Computed properties of Cu2Tl2Se3Te (C2)

This crystal was derived from Cu2In2Se3Te (C2; itself made from CuInSe2 by substitution) by replacing In by Tl.

Method
GPAW relaxed the cell in PBE, with GPAW's PBE PAW data sets, plane waves to 550 eV, Gaussian smearing of 0.1 eV. A copy was also relaxed with the machine-learned potential MACE-MPA-0.

Computing times, on virtual CPUs of a shared server
Method | k-points | One run
PBE (GPAW) | 7×7×7 | 4.4 min on 8 CPUs
MACE-MPA-0 | n/a | under 1 s on 1 CPU
One run is the wall time to compute the 8-atom cell from scratch, at fixed geometry with those k-points, plus any analysis of its bands, orbitals and charges, which differs between methods.

The density of states is a broadened average over interpolated bands, and can be 20% or more from the value at the Fermi level itself. The orbitals' densities at the program's own Fermi level add up to more than the PBE density of states. Two such values in three are over 10% too low, and some by half.

Structure
data_Cu2Tl2Se3Te
_symmetry_space_group_name_H-M 'C2'
_symmetry_Int_Tables_number 5
_cell_length_a 13.608
_cell_length_b 6.066
_cell_length_c 6.055
_cell_angle_alpha 90
_cell_angle_beta 116.25
_cell_angle_gamma 90
loop_
_atom_site_label
_atom_site_fract_x
_atom_site_fract_y
_atom_site_fract_z
Cu1 0.3685 0.3846 0.1054
Se1 0.2493 0.6243 0.2059
Se2 0 0.0776 0
Tl1 0.127 0.3636 0.3709
Te1 0 0.6775 0.5

Stability
At 0 K, MACE-MPA-0 finds no imaginary vibration in a supercell of 64 atoms.

Properties
Property | Method and value
Formation energy (eV/atom) | PBE gives −0.211, MACE-MPA-0 gives −0.218
Volume per atom (Å³) | PBE gives 28.01, MACE-MPA-0 gives 28.02
Bulk modulus (GPa) | MACE-MPA-0 gives 42
Density of states at E_F (states/eV per atom) | PBE gives 0.13

It has no band gap in PBE, and the states at the Fermi level are mainly Cu d and Se p. Local-orbital LDA in the program CP2K disagrees on the volume per atom, giving 25.99 Å³.